Crystal record: Cs2InScH6 (Fm-3m)

Cs2InScH6 was modelled from Cs2InAlH6 (Fm-3m) by replacing Al by Sc.

PBEsol: plane-wave DFT (VASP), gave the structure
MACE-MPA-0: machine-learned potential, relaxed for itself
r2SCAN: meta-GGA DFT (VASP), at the PBEsol geometry

Computing times, on virtual CPUs of a shared server
Method | k-points | One run
PBEsol (VASP) | 6×6×6 | 61 s on 1 CPU
r2SCAN (VASP) | 6×6×6 | 3.1 min on 1 CPU
MACE-MPA-0 | n/a | under 1 s on 1 CPU
One run is the wall time to compute the 10-atom cell from scratch, at fixed geometry with those k-points, plus any analysis of its bands, orbitals and charges, which differs between methods.

A machine-learned potential finds that this structure, once disturbed, distorts and gains at least 19 meV per atom.

The crystal is cubic (Fm-3m). Its primitive cell in POSCAR format:
Cs2InScH6
1.0
0 4.5107 4.5107
4.5107 0 4.5107
4.5107 4.5107 0
H Sc In Cs
6 1 1 2
Direct
0.2763 0.7237 0.7237
0.2763 0.7237 0.2763
0.7237 0.2763 0.7237
0.7237 0.7237 0.2763
0.2763 0.2763 0.7237
0.7237 0.2763 0.2763
0.5 0.5 0.5
0 0 0
0.25 0.25 0.25
0.75 0.75 0.75

Sc has 6 H at 2.02 Å; In has 6 H at 2.49 Å.

Property | Method and value
Band gap (eV) | PBEsol gives 0.97, r2SCAN gives 1.37
Formation energy (eV/atom) | PBEsol gives −0.147, MACE-MPA-0 gives −0.185
Volume per atom (Å³) | PBEsol gives 18.36, MACE-MPA-0 gives 19.22
Bulk modulus (GPa) | MACE-MPA-0 gives 26
Harmonic-mean electron mass (m_e) | PBEsol gives 0.790
Harmonic-mean hole mass (m_e) | PBEsol gives 0.64, r2SCAN gives 0.57

In PBEsol the gap is indirect; the valence edge is mainly In s and H s; the conduction edge is mainly Sc d.

At 0 K, MACE-MPA-0 finds it unstable, with imaginary vibration in a supercell of 80 atoms (down to 79i cm⁻¹).